Relaxed structures: Al4P3As

One point defect at a time was put into Al4P3As: P vacancy (site 1 of 3); Al-on-P antisite (site 1 of 3). The perfect cell has 32 atoms. Its lattice was held, and the atoms relaxed.

Al4P3As (Pm), relaxed in r2SCAN (VASP):
{"group": "Pm", "cell": {"a": 6.403, "b": 3.898, "c": 6.748, "beta": 90.0}, "sites": [["Al", "1a", 0.004, 0, 0.3265], ["Al", "1a", 0.4903, 0, 0.6665], ["Al", "1b", 0.0039, 0.5, 0.8402], ["Al", "1b", 0.5026, 0.5, 0.1668], ["As", "1a", 0.8732, 0, 0.6658], ["P", "1a", 0.3761, 0, 0.3309], ["P", "1b", 0.3745, 0.5, 0.8357], ["P", "1b", 0.8754, 0.5, 0.1677]]}

Al4P3As (Pm), relaxed in PBEsol (VASP):
{"group": "Pm", "cell": {"a": 6.398, "b": 3.9, "c": 6.748, "beta": 90.0}, "sites": [["Al", "1a", 0.5106, 0, 0.3335], ["Al", "1a", 0.9957, 0, 0.6738], ["Al", "1b", 0.4972, 0.5, 0.8332], ["Al", "1b", 0.9961, 0.5, 0.1594], ["As", "1a", 0.1269, 0, 0.3344], ["P", "1a", 0.6236, 0, 0.6695], ["P", "1b", 0.1245, 0.5, 0.832], ["P", "1b", 0.6253, 0.5, 0.1641]]}

A neutral P vacancy (site 1 of 3) in Al4P3As (Pm), 32-atom cell, spin-polarized, relaxed in r2SCAN (VASP):
31
Lattice="-6.4032 0 -6.748 6.4033 0 -6.7481 6.4033 -7.7969 0" pbc="T T T"
P 4.015 -5.893 -12.445
Al 3.282 -3.934 -11.274
As 0.909 0 -11.181
P 4.001 -4.011 -8.992
P -2.413 0 -8.986
Al -0.014 -3.869 -8.944
Al 6.389 -3.928 -8.944
Al -0.022 0 -8.935
Al 9.699 -5.822 -8.005
Al 3.295 -1.975 -8.005
P 0.699 -5.893 -7.898
P 7.276 -5.865 -7.887
P 0.873 -1.932 -7.887
Al 3.12 -5.911 -7.845
Al -3.283 -1.886 -7.844
Al 6.385 -5.843 -5.691
Al -0.018 -1.954 -5.691
P 4.015 -1.904 -5.697
Al -0.001 -5.867 -5.642
P 4.004 -5.873 -5.594
P -2.399 -1.924 -5.594
Al 6.403 -1.93 -5.642
As 0.824 -3.891 -4.495
Al 3.282 -3.863 -4.526
As 7.227 -3.906 -4.495
As 0.73 0 -4.456
Al 3.217 0 -4.497
Al -3.003 0 -4.251
P 4.001 -3.786 -2.244
Al -0.345 0 -2.225
P 0.699 -1.904 -1.15

A neutral P vacancy (site 1 of 3) in Al4P3As (Pm), 32-atom cell, spin-polarized, relaxed in PBEsol (VASP):
31
Lattice="-6.3978 0 -6.7478 6.398 0 -6.748 6.3979 -7.7997 -0.0001" pbc="T T T"
P 4.012 -5.905 -12.448
Al 3.29 -3.937 -11.279
As 0.932 0 -11.176
P 3.998 -4.013 -8.988
P -2.412 0 -8.983
Al -0.008 -3.867 -8.936
Al 6.39 -3.933 -8.936
Al -0.023 0 -8.934
Al 9.723 -5.853 -8.02
Al 3.325 -1.947 -8.02
P 0.676 -5.911 -7.907
P 7.296 -5.874 -7.893
P 0.898 -1.925 -7.893
Al 3.097 -5.918 -7.842
Al -3.301 -1.882 -7.842
Al 6.386 -5.85 -5.701
Al -0.012 -1.95 -5.701
P 4.012 -1.895 -5.7
Al 0.005 -5.873 -5.639
P 4.001 -5.879 -5.597
P -2.397 -1.921 -5.597
Al 6.403 -1.927 -5.639
As 0.826 -3.889 -4.494
Al 3.29 -3.863 -4.531
As 7.224 -3.911 -4.494
Al 3.2 0 -4.488
As 0.705 0 -4.43
Al -2.971 0 -4.234
P 3.998 -3.787 -2.24
Al -0.448 0 -2.216
P 0.676 -1.889 -1.159

A neutral Al-on-P antisite (site 1 of 3) in Al4P3As (Pm), 32-atom cell, spin-polarized, relaxed in r2SCAN (VASP):
32
Lattice="-6.4032 0 -6.748 6.4033 0 -6.7481 6.4033 -7.7969 0" pbc="T T T"
P 4.03 -5.803 -12.301
Al 3.247 -3.86 -11.201
As 0.832 0 -11.249
Al -0.053 -3.933 -8.959
Al 6.35 -3.864 -8.959
P 3.979 -3.835 -8.959
P -2.392 0 -8.985
Al -0.009 0 -8.954
Al 3.986 0 -8.964
P 0.826 -5.848 -7.892
Al 3.209 -5.822 -7.917
P 7.126 -5.813 -7.877
Al -3.195 -1.975 -7.917
P 0.723 -1.984 -7.877
Al 9.473 -5.776 -7.7
Al 3.07 -2.021 -7.7
Al -0.01 -5.849 -5.683
P 4.002 -5.809 -5.694
Al 6.36 -5.831 -5.67
P -2.401 -1.988 -5.694
Al -0.044 -1.966 -5.67
Al 6.394 -1.948 -5.683
P 4.03 -1.994 -5.553
Al -3.109 0 -4.673
As 0.887 0 -4.599
As 0.805 -3.902 -4.492
Al 3.247 -3.937 -4.453
As 7.208 -3.895 -4.492
Al 3.317 0 -4.504
Al 0.148 0 -2.312
P 3.979 -3.962 -2.211
P 0.826 -1.949 -1.144

A neutral Al-on-P antisite (site 1 of 3) in Al4P3As (Pm), 32-atom cell, spin-polarized, relaxed in PBEsol (VASP):
32
Lattice="-6.3978 0 -6.7478 6.398 0 -6.748 6.3979 -7.7997 -0.0001" pbc="T T T"
P 4.03 -5.8 -12.296
Al 3.248 -3.858 -11.196
As 0.833 0 -11.246
Al -0.056 -3.939 -8.958
Al 6.342 -3.86 -8.958
P 3.974 -3.825 -8.954
P -2.39 0 -8.983
Al 3.975 0 -8.958
Al -0.008 0 -8.95
P 0.83 -5.854 -7.896
Al 3.21 -5.821 -7.924
P 7.114 -5.812 -7.879
Al -3.188 -1.978 -7.924
P 0.716 -1.988 -7.879
Al 9.46 -5.781 -7.693
Al 3.062 -2.019 -7.693
Al -0.006 -5.853 -5.689
P 3.994 -5.809 -5.698
Al 6.351 -5.833 -5.67
P -2.404 -1.991 -5.698
Al -0.047 -1.967 -5.67
Al 6.392 -1.947 -5.69
P 4.03 -2 -5.548
Al -3.102 0 -4.672
As 0.894 0 -4.606
As 0.804 -3.904 -4.492
As 7.202 -3.895 -4.492
Al 3.328 0 -4.505
Al 3.248 -3.942 -4.448
Al 0.142 0 -2.316
P 3.974 -3.975 -2.206
P 0.83 -1.946 -1.148
